Crystal record: Ca8Ga2Si (C2/m)

The starting structure is a calculated one from the Alexandria database (agm003527251).

How was it computed?
Structure relaxed by r2SCAN in the program VASP. Also run on that structure: the hybrid HSE06 (VASP). Relaxed separately: PBEsol (VASP) and the machine-learned potential MACE-MPA-0.

Computing times, on virtual CPUs of a shared Intel Xeon server
Method | k-points | One run
r2SCAN (VASP) | 6×5×6 | not given
r2SCAN (GPAW) | 6×5×6 | 12 min on 8 CPUs
PBEsol (VASP) | 6×5×6 | not given
HSE06 (VASP) | 6×6×6 | not given
MACE-MPA-0 | n/a | under 1 s on 1 CPU
One run is the wall time to compute the 11-atom cell from scratch, at fixed geometry with those k-points, plus any analysis of its bands, orbitals and charges, which differs between methods. HSE06 (VASP) takes its exact exchange from every second k-point along each axis.

HSE06 tends to make a metal's bands too wide and its moments too large, so a GGA is often nearer to measurement. The density of states is a broadened average over interpolated bands, and can be 20% or more from the value at the Fermi level itself.

Where are the atoms?
data_Ca8Ga2Si
_symmetry_space_group_name_H-M 'C2/m'
_symmetry_Int_Tables_number 12
_cell_length_a 18.528
_cell_length_b 5.237
_cell_length_c 7.289
_cell_angle_alpha 90
_cell_angle_beta 109.53
_cell_angle_gamma 90
loop_
_atom_site_label
_atom_site_fract_x
_atom_site_fract_y
_atom_site_fract_z
Si1 0 0 0
Ca1 0.096 0 0.4374
Ca2 0.8363 0 0.0441
Ca3 0.2935 0 0.6929
Ca4 0.4725 0 0.2095
Ga1 0.3194 0 0.3014

What is known of its stability?
At 0 K, MACE-MPA-0 finds no imaginary vibration in a supercell of 44 atoms.

What does the calculation predict?
Method | Formation energy (eV/atom) | Volume per atom (Å³) | Bulk modulus (GPa) | Density of states within 0.4 eV of E_F (states/eV per atom)
r2SCAN | −0.333 | 30.30 | n/a | 0.52
HSE06 | n/a | n/a | n/a | 0.43
PBEsol | −0.307 | 29.16 | n/a | 0.60
MACE-MPA-0 | −0.293 | 30.05 | 26 | n/a

It has no band gap in r2SCAN, and the states at the Fermi level are mainly Ca d. It has none in HSE06 either.